Relaxed structures: SrZn2P2

In SrZn2P2, one Zn atom in 12 was replaced by Al, Cu or In. All runs used one cell of 30 atoms, in which the atoms and the lattice relaxed.

Al substituting for Zn in SrZn2P2 (P-3m1), 1 in 12, relaxed in r2SCAN (VASP):
{"group": "P31m", "cell": {"a": 7.09, "c": 14.168}, "sites": [["Al", "1a", 0, 0, 0.8109], ["P", "1a", 0, 0, 0.1386], ["P", "1a", 0, 0, 0.6421], ["P", "2b", "1/3", "2/3", 0.1396], ["P", "2b", "1/3", "2/3", 0.6382], ["P", "3c", 0, 0.3258, 0.8609], ["P", "3c", 0, 0.3331, 0.362], ["Sr", "3c", 0, 0.6634, 0.0041], ["Sr", "3c", 0, 0.6661, 0.4978], ["Zn", "1a", 0, 0, 0.3161], ["Zn", "2b", "1/3", "2/3", 0.3164], ["Zn", "2b", "1/3", "2/3", 0.8136], ["Zn", "3c", 0, 0.3326, 0.1856], ["Zn", "3c", 0, 0.3395, 0.6818]]}

Al substituting for Zn in SrZn2P2 (P-3m1), 1 in 12, relaxed in PBEsol (GPAW):
{"group": "P31m", "cell": {"a": 7.036, "c": 14.013}, "sites": [["Al", "1a", 0, 0, 0.1885], ["P", "1a", 0, 0, 0.3595], ["P", "1a", 0, 0, 0.8621], ["P", "2b", "1/3", "2/3", 0.3628], ["P", "2b", "1/3", "2/3", 0.8611], ["P", "3c", 0, 0.667, 0.6373], ["P", "3c", 0, 0.6718, 0.1381], ["Sr", "3c", 0, 0.334, 0.5022], ["Sr", "3c", 0, 0.3363, 0.9959], ["Zn", "1a", 0, 0, 0.684], ["Zn", "2b", "1/3", "2/3", 0.1863], ["Zn", "2b", "1/3", "2/3", 0.6833], ["Zn", "3c", 0, 0.661, 0.3183], ["Zn", "3c", 0, 0.6674, 0.8145]]}

In substituting for Zn in SrZn2P2 (P-3m1), 1 in 12, relaxed in r2SCAN (VASP):
{"group": "P31m", "cell": {"a": 7.149, "c": 14.181}, "sites": [["In", "1a", 0, 0, 0.1814], ["P", "1a", 0, 0, 0.3635], ["P", "1a", 0, 0, 0.8601], ["P", "2b", "1/3", "2/3", 0.3636], ["P", "2b", "1/3", "2/3", 0.8599], ["P", "3c", 0, 0.6493, 0.1376], ["P", "3c", 0, 0.6668, 0.6383], ["Sr", "3c", 0, 0.3329, 0.9943], ["Sr", "3c", 0, 0.3338, 0.5031], ["Zn", "1a", 0, 0, 0.6839], ["Zn", "2b", "1/3", "2/3", 0.1876], ["Zn", "2b", "1/3", "2/3", 0.684], ["Zn", "3c", 0, 0.6581, 0.32], ["Zn", "3c", 0, 0.6664, 0.8136]]}

In substituting for Zn in SrZn2P2 (P-3m1), 1 in 12, relaxed in PBEsol (GPAW):
{"group": "P31m", "cell": {"a": 7.082, "c": 14.043}, "sites": [["In", "1a", 0, 0, 0.182], ["P", "1a", 0, 0, 0.3652], ["P", "1a", 0, 0, 0.8609], ["P", "2b", "1/3", "2/3", 0.3642], ["P", "2b", "1/3", "2/3", 0.8605], ["P", "3c", 0, 0.6505, 0.1363], ["P", "3c", 0, 0.6669, 0.6377], ["Sr", "3c", 0, 0.3331, 0.994], ["Sr", "3c", 0, 0.3343, 0.5033], ["Zn", "1a", 0, 0, 0.6834], ["Zn", "2b", "1/3", "2/3", 0.1877], ["Zn", "2b", "1/3", "2/3", 0.6835], ["Zn", "3c", 0, 0.6594, 0.3202], ["Zn", "3c", 0, 0.6666, 0.814]]}
